Relaxed structures: MgHf2Ir3

Films of MgHf2Ir3 were cut with (110) or (101) faces. Each has the bulk's composition, and bare surfaces. Indices refer to the conventional cell of the ordered crystal (P4/mmm). On the cubic axes of the simpler crystal in which Mg and Hf aren't told apart, (110) is of the type {110} and (101) is of the type {310}. The in-plane lattice was held at the bulk's, and all atoms relaxed.

The (101) surface of MgHf2Ir3 (P4/mmm), 9.0 Å film, relaxed in r2SCAN:
18
Lattice="10.5551 0 0 0 3.1494 0 0 0 20.994" pbc="T T F"
Hf 6.4 0 6.643
Ir 1.078 1.575 6.666
Mg 9.602 0 7.387
Ir 4.617 1.575 7.724
Hf 2.348 0 8.219
Ir 7.582 1.575 8.459
Ir 0.133 1.575 9.378
Hf 5.584 0 9.735
Mg 8.657 0 10.497
Ir 3.38 1.575 10.497
Hf 1.175 0 11.259
Ir 6.626 1.575 11.617
Ir 9.732 1.575 12.535
Hf 4.411 0 12.775
Ir 2.142 1.575 13.27
Mg 7.712 0 13.607
Ir 5.681 1.575 14.328
Hf 0.359 0 14.351

The (101) surface of MgHf2Ir3 (P4/mmm), 9.0 Å film, relaxed in PBEsol:
18
Lattice="10.4727 0 0 0 3.1396 0 0 0 20.994" pbc="T T F"
Hf 6.363 0 6.658
Ir 1.127 1.57 6.676
Mg 9.544 0 7.335
Ir 4.59 1.57 7.736
Hf 2.339 0 8.256
Ir 7.54 1.57 8.463
Ir 0.121 1.57 9.361
Hf 5.559 0 9.744
Mg 8.589 0 10.497
Ir 3.353 1.57 10.497
Hf 1.148 0 11.25
Ir 6.585 1.57 11.633
Ir 9.639 1.57 12.531
Hf 4.367 0 12.739
Ir 2.116 1.57 13.258
Mg 7.635 0 13.659
Hf 0.343 0 14.336
Ir 5.579 1.57 14.318
